Relaxed structures: Cs3RbAu2P2

One point defect at a time was put into Cs3RbAu2P2: P vacancy (6-fold site); Au-on-Cs antisite (site 1 of 3). The perfect cell has 32 atoms. Its lattice was held, and the atoms relaxed.

A neutral P vacancy (6-fold site) in Cs3RbAu2P2 (Pm), 32-atom cell, spin-polarized, relaxed in r2SCAN (VASP):
31
Lattice="-4.5059 6.6596 -6.1542 4.5059 6.6596 6.1542 8.9867 0 -6.0658" pbc="T T T"
Au 4.394 5.32 -9.044
Au 4.394 7.999 -9.044
Rb 7.57 3.17 -7.816
Rb 7.57 10.15 -7.816
P -1.172 6.66 -7.66
Cs 2.248 6.66 -6.223
Cs 4.487 3.355 -5.786
Cs 4.487 9.965 -5.786
P 1.153 3.337 -4.189
P 1.153 9.983 -4.189
Cs 6.102 6.66 -4.051
P 7.954 3.265 -4.021
P 7.954 10.054 -4.021
Cs -0.886 6.66 -3.926
Au 2.287 1.668 -2.886
Au 2.326 5.005 -2.933
Au 2.326 8.314 -2.933
Au 2.287 11.651 -2.886
Au 9.104 4.96 -2.828
Au 9.104 8.359 -2.828
Rb 5.245 3.332 -1.74
Rb 5.245 9.987 -1.74
P 3.477 6.66 -1.631
P 10.206 6.66 -1.548
Cs 6.853 6.66 -0.076
Cs 0.305 6.66 0.029
Cs 2.27 3.267 0.377
Cs 2.27 10.052 0.377
Cs 3.82 6.66 2.038
Cs 10.344 6.66 2.089
Cs 4.511 6.66 6.083

A neutral P vacancy (6-fold site) in Cs3RbAu2P2 (Pm), 32-atom cell, spin-polarized, relaxed in PBEsol (VASP):
31
Lattice="-4.4515 6.4651 -6.1474 4.4515 6.4651 6.1474 8.8126 0 -6.0112" pbc="T T T"
Au 4.361 5.127 -8.972
Au 4.361 7.803 -8.972
Rb 7.433 3.096 -7.797
Rb 7.433 9.834 -7.797
P -1.156 6.465 -7.617
Cs 2.215 6.465 -6.204
Cs 4.417 3.197 -5.726
Cs 4.417 9.733 -5.726
P 1.107 3.243 -4.224
P 1.107 9.687 -4.224
P 7.809 3.181 -4.015
Cs -0.873 6.465 -3.998
Cs 5.905 6.465 -3.973
P 7.809 9.749 -4.015
Au 2.233 1.618 -2.877
Au 2.256 4.869 -2.913
Au 2.256 8.061 -2.913
Au 2.233 11.312 -2.877
Au 8.929 4.851 -2.779
Au 8.929 8.079 -2.779
Rb 5.179 3.227 -1.717
Rb 5.179 9.703 -1.717
P 3.373 6.465 -1.528
P 10.028 6.465 -1.4
Cs 0.178 6.465 -0.027
Cs 6.685 6.465 -0.012
Cs 2.247 3.199 0.362
Cs 2.247 9.731 0.362
Cs 3.695 6.465 2.066
Cs 10.22 6.465 2.158
Cs 4.466 6.465 6.1

A neutral Au-on-Cs antisite (site 1 of 3) in Cs3RbAu2P2 (Pm), 32-atom cell, relaxed in r2SCAN (VASP):
32
Lattice="-4.5059 6.6596 -6.1542 4.5059 6.6596 6.1542 8.9867 0 -6.0658" pbc="T T T"
Cs 2.357 6.66 -10.318
Au 4.745 4.897 -8.7
Au 4.745 8.422 -8.7
P 5.818 6.66 -7.487
Cs 2.345 6.66 -6.279
Cs 4.657 3.351 -5.569
Cs 4.657 9.968 -5.569
P 1.106 3.499 -4.493
P 1.106 9.82 -4.493
Cs -0.879 6.66 -4.139
Cs 6.231 6.66 -3.905
P 7.981 3.515 -3.6
P 7.981 9.804 -3.6
Au 1.84 1.781 -3.031
Au 2.233 5.024 -3.032
Au 2.233 8.295 -3.032
Au 1.84 11.538 -3.031
Au 9.452 5.098 -2.63
Au 9.452 8.221 -2.63
Rb -1.219 3.28 -1.758
P 3.391 6.66 -1.753
Rb -1.219 10.039 -1.758
Rb 4.978 3.428 -1.662
Rb 4.978 9.891 -1.662
P 10.705 6.66 -1.285
Cs 0.178 6.66 -0.054
Cs 7.088 6.66 -0.043
Cs 1.91 3.005 0.424
Cs 1.91 10.315 0.424
Cs 3.62 6.66 1.671
P 6.635 6.66 4.684
Au 4.196 6.66 4.928

A neutral Au-on-Cs antisite (site 1 of 3) in Cs3RbAu2P2 (Pm), 32-atom cell, relaxed in PBEsol (VASP) (doubtful: a reported test of magnetic order or of stability may not show what is said of it):
32
Lattice="-4.4515 6.4651 -6.1474 4.4515 6.4651 6.1474 8.8126 0 -6.0112" pbc="T T T"
Cs 2.286 6.465 -10.302
Au 4.62 4.75 -8.647
Au 4.62 8.181 -8.647
P -2.297 6.465 -7.563
P 5.7 6.465 -7.396
Cs 2.273 6.465 -6.249
Cs 4.578 3.239 -5.544
Cs 4.578 9.691 -5.544
P 1.076 3.391 -4.515
P 1.076 9.539 -4.515
Cs -0.886 6.465 -4.107
Cs 6.043 6.465 -3.849
P 7.798 3.414 -3.603
P 7.798 9.516 -3.603
Au 1.825 1.737 -3.001
Au 2.184 4.876 -3.009
Au 2.184 8.054 -3.009
Au 1.825 11.193 -3.001
Au 9.264 4.956 -2.596
Au 9.264 7.974 -2.596
Rb -1.186 3.212 -1.787
Rb -1.186 9.719 -1.787
Rb 4.903 3.283 -1.65
P 3.297 6.465 -1.654
Rb 4.903 9.648 -1.65
P 10.532 6.465 -1.221
Cs 0.139 6.465 0.011
Cs 6.936 6.465 -0.031
Cs 1.888 2.939 0.428
Cs 1.888 9.991 0.428
Cs 3.564 6.465 1.704
Au 4.178 6.465 4.922
